Relaxed structures: MgCuZn2Se4

A uniaxial stress strained MgCuZn2Se4 along [100]. Positive strain is tensile. Indices refer to the conventional cell of the ordered crystal (I-42m). On the tetragonal axes of the simpler crystal in which Mg and Cu aren't told apart, [100] is of the type <110>. The atoms and the rest of the lattice relaxed, so that the only stress is the imposed one.

MgCuZn2Se4 (I-42m), relaxed in PBEsol (VASP):
{"group": "I-42m", "cell": {"a": 5.619, "c": 11.489}, "sites": [["Cu", "2a", 0, 0, 0], ["Mg", "2b", 0, 0, 0.5], ["Se", "8i", 0.2353, 0.2353, 0.8727], ["Zn", "4d", 0, 0.5, 0.25]]}

MgCuZn2Se4 (I-42m), -2% uniaxial strain along [100], relaxed in r2SCAN (VASP):
{"group": "I222", "cell": {"a": 5.534, "b": 5.711, "c": 11.618}, "sites": [["Cu", "2a", 0, 0, 0], ["Mg", "2c", 0, 0, 0.5], ["Se", "8k", 0.2364, 0.2384, 0.8728], ["Zn", "4j", 0, 0.5, 0.2505]]}

MgCuZn2Se4 (I-42m), -2% uniaxial strain along [100], relaxed in PBEsol (VASP):
{"group": "I222", "cell": {"a": 5.507, "b": 5.679, "c": 11.57}, "sites": [["Cu", "2a", 0, 0, 0], ["Mg", "2c", 0, 0, 0.5], ["Se", "8k", 0.2345, 0.2361, 0.8726], ["Zn", "4j", 0, 0.5, 0.2503]]}

MgCuZn2Se4 (I-42m), -1% uniaxial strain along [100], relaxed in r2SCAN (VASP):
{"group": "I222", "cell": {"a": 5.59, "b": 5.679, "c": 11.581}, "sites": [["Cu", "2a", 0, 0, 0], ["Mg", "2c", 0, 0, 0.5], ["Se", "8k", 0.2368, 0.238, 0.8728], ["Zn", "4j", 0, 0.5, 0.2504]]}

MgCuZn2Se4 (I-42m), -1% uniaxial strain along [100], relaxed in PBEsol (VASP):
{"group": "I222", "cell": {"a": 5.563, "b": 5.65, "c": 11.528}, "sites": [["Cu", "2a", 0, 0, 0], ["Mg", "2c", 0, 0, 0.5], ["Se", "8k", 0.2349, 0.2357, 0.8727], ["Zn", "4j", 0, 0.5, 0.2501]]}

MgCuZn2Se4 (I-42m), +1% uniaxial strain along [100], relaxed in r2SCAN (VASP):
{"group": "I222", "cell": {"a": 5.612, "b": 5.703, "c": 11.509}, "sites": [["Cu", "2a", 0, 0, 0], ["Mg", "2c", 0, 0, 0.5], ["Se", "8k", 0.237, 0.2379, 0.1271], ["Zn", "4j", 0, 0.5, 0.2502]]}

MgCuZn2Se4 (I-42m), +1% uniaxial strain along [100], relaxed in PBEsol (VASP):
{"group": "I222", "cell": {"a": 5.588, "b": 5.675, "c": 11.452}, "sites": [["Cu", "2a", 0, 0, 0], ["Mg", "2c", 0, 0, 0.5], ["Se", "8k", 0.235, 0.2357, 0.1272], ["Zn", "4j", 0, 0.5, 0.2501]]}

MgCuZn2Se4 (I-42m), +2% uniaxial strain along [100], relaxed in r2SCAN (VASP):
{"group": "I222", "cell": {"a": 5.576, "b": 5.76, "c": 11.483}, "sites": [["Cu", "2a", 0, 0, 0], ["Mg", "2c", 0, 0, 0.5], ["Se", "8k", 0.2365, 0.2383, 0.1271], ["Zn", "4j", 0, 0.5, 0.2504]]}

MgCuZn2Se4 (I-42m), +2% uniaxial strain along [100], relaxed in PBEsol (VASP):
{"group": "I222", "cell": {"a": 5.556, "b": 5.731, "c": 11.418}, "sites": [["Cu", "2a", 0, 0, 0], ["Mg", "2c", 0, 0, 0.5], ["Se", "8k", 0.2346, 0.2361, 0.1272], ["Zn", "4j", 0, 0.5, 0.2503]]}

MgCuZn2Se4 (I-42m), +2% uniaxial strain along [100], other dimensions held, relaxed in r2SCAN (VASP):
{"group": "I222", "cell": {"a": 5.647, "b": 5.76, "c": 11.541}, "sites": [["Cu", "2a", 0, 0, 0], ["Mg", "2c", 0, 0, 0.5], ["Se", "8k", 0.2366, 0.2381, 0.1271], ["Zn", "4j", 0, 0.5, 0.2506]]}

MgCuZn2Se4 (I-42m), +2% uniaxial strain along [100], other dimensions held, relaxed in PBEsol (VASP):
{"group": "I222", "cell": {"a": 5.619, "b": 5.731, "c": 11.489}, "sites": [["Cu", "2a", 0, 0, 0], ["Mg", "2c", 0, 0, 0.5], ["Se", "8k", 0.2347, 0.2357, 0.1273], ["Zn", "4j", 0, 0.5, 0.2502]]}
